Computed properties of La3AsP (C2/m)

This crystal was derived from La3P2 (P-3m1) by replacing 50% of the P by As in an ordered pattern.

r2SCAN: meta-GGA DFT (our DFT code), gave the structure
HSE06: hybrid DFT (our DFT code), relaxed for itself
PBEsol: plane-wave DFT (our DFT code), relaxed for itself
MACE-MPA-0: machine-learned potential, relaxed for itself

Computing times, on virtual CPUs of a shared AMD EPYC server
Method | k-points | One run
r2SCAN (our DFT code) | 7×7×7 | 2.3 min on 2 CPUs
r2SCAN (VASP) | 7×7×7 | not given
PBEsol (our DFT code) | 7×7×7 | 2.7 min on 1 CPU
r2SCAN+D3(BJ)-ATM (our DFT code) | 7×7×7 | 1.7 min on 2 CPUs
HSE12 (our DFT code) | 7×7×7 | 80 s on 16 CPUs
HSE06 (our DFT code) | 7×7×7 | 65 s on 16 CPUs
MACE-MPA-0 | n/a | under 1 s on 1 CPU
One run is the wall time to compute the 10-atom cell from scratch, at fixed geometry with those k-points, plus any analysis of its bands, orbitals and charges, which differs between methods.

The formation energy's elemental references include orthorhombic P. HSE06 tends to make a metal's bands too wide and its moments too large, so a GGA is often nearer to measurement. The density of states is a broadened average over interpolated bands, and can be 20% or more from the value at the Fermi level itself.

data_La3AsP
_symmetry_space_group_name_H-M 'C2/m'
_symmetry_Int_Tables_number 12
_cell_length_a 22.146
_cell_length_b 4.287
_cell_length_c 7.426
_cell_angle_alpha 90
_cell_angle_beta 109.5
_cell_angle_gamma 90
loop_
_atom_site_label
_atom_site_fract_x
_atom_site_fract_y
_atom_site_fract_z
As1 0.5881 0 0.2547
P1 0.0857 0 0.7515
La1 0 0 0
La2 0 0.5 0.5
La3 0.1645 0 0.506
La4 0.338 0 0.0138

Property | Method and value
Formation energy (eV/atom) | r2SCAN gives −1.410, HSE06 gives −1.421, PBEsol gives −1.176, MACE-MPA-0 gives −1.207
Volume per atom (Å³) | r2SCAN gives 33.23, HSE06 gives 32.92, PBEsol gives 31.60, MACE-MPA-0 gives 32.95
Bulk modulus (GPa) | MACE-MPA-0 gives 35
Density of states within 0.4 eV of E_F (states/eV per atom) | r2SCAN gives 0.77, HSE06 gives 0.56, PBEsol gives 0.86

It has no band gap in r2SCAN, and the states at the Fermi level are mainly La d. It has none in HSE12 or HSE06 either. r2SCAN-L in the program VASP has no result, as it failed a test of convergence.

At 0 K, r2SCAN finds no imaginary vibration at the zone centre.